Crystal record: NiTeO4 (P21/c)

The starting structure is Materials Project mp-1220014.

VASP relaxed the atoms and the lattice in PBE+U, with PBE PAW potentials (O, Ni_pv, Te), a 520 eV cutoff, Gaussian smearing of 0.05 eV, U = 6.2 eV on Ni d and 5×5×5 k-points along the computed cell's own vectors. r2SCAN was run once at that geometry, with no U, from the same starting spins. The spins are collinear and spin–orbit coupling is left out, so no moment has an orbital part. An atom's moment is the part within a sphere round it, so the atoms' moments needn't add up to the cell's. In a test, such moments on V to Ni lay typically 0.2 to 0.4 μB from measured ordered moments. In a test, a search of spin orders like the one below ended with antiparallel spins for three in four known antiferromagnets, and with parallel ones for seven in eight ferromagnets.

Computing times, on virtual CPUs of a shared Intel Xeon server
Method | k-points | Work | Runs | Total CPU time
PBE+U (VASP) | 5×5×5 | 1 cell of 12 atoms, relaxed | 7 | 94 min
r2SCAN (VASP) | 5×5×5 | 1 cell of 12 atoms, fixed geometry | 1 | 13 min
A total includes any relaxation, mostly from another method's geometry, and further runs for band edges, spin states, other properties or references, whose cells and meshes can differ.

The PBE+U formation energy is against the pure elements, each relaxed by the same method but with no U on Ni. It includes the fitted corrections of Wang et al. (2021) that the Materials Project uses: −0.687 eV for each O and −2.541 eV for each Ni. In a test on known compounds, such values lay typically 0.05 eV per atom from measured enthalpies, and over 0.18 in one case of ten. It doesn't show whether the crystal is stable against other compounds.

Net spin moment of the 12-atom cell: PBE+U gives 0.00 μB, r2SCAN gives 0.00 μB
Formation energy: PBE+U gives −1.422 eV/atom
Volume: PBE+U gives 11.44 Å³ per atom

In PBE+U the state given has antiparallel spins that cancel, and a gap at the computed k-points. Its spins started with sizes of 3 μB on Ni. The crystal was first relaxed from a start with parallel spins, and two other patterns of signs were then tried at that geometry. The lower lay 9 meV per atom of Ni below the first state, so it was relaxed in its turn and is the one given. The first had parallel spins, with a net moment of 4.00 μB for this cell. So small a difference leaves the true order open. The relaxation kept the symmetry of the atoms and their starting spins. Any distortions of under 0.02 Å were then averaged out.

The crystal is monoclinic (P21/c). Its 12-atom cell in JSON:
{"lattice_angstrom": [[5.6213, 0.0, -0.0076], [0.0, 4.7204, 0.0], [-2.2494, 0.0, 5.1764]], "species": ["O", "O", "O", "O", "O", "O", "O", "O", "Ni", "Ni", "Te", "Te"], "fractional": [[0.8264, 0.6817, 0.6407], [0.8264, 0.8183, 0.1407], [0.1736, 0.1817, 0.8593], [0.1736, 0.3183, 0.3593], [0.6502, 0.2185, 0.3303], [0.6502, 0.2815, 0.8303], [0.3498, 0.7185, 0.1697], [0.3498, 0.7815, 0.6697], [0.0, 0.0, 0.5], [0.0, 0.5, 0.0], [0.5, 0.5, 0.5], [0.5, 0.0, 0.0]]}

Spin moments in μB, in the same order of atoms:
PBE+U: −0.01 0.01 0.01 −0.01 0.02 −0.02 −0.02 0.02 1.79 −1.79 0.00 0.00
r2SCAN: −0.01 0.01 0.01 −0.01 0.03 −0.03 −0.03 0.03 1.68 −1.68 0.01 −0.01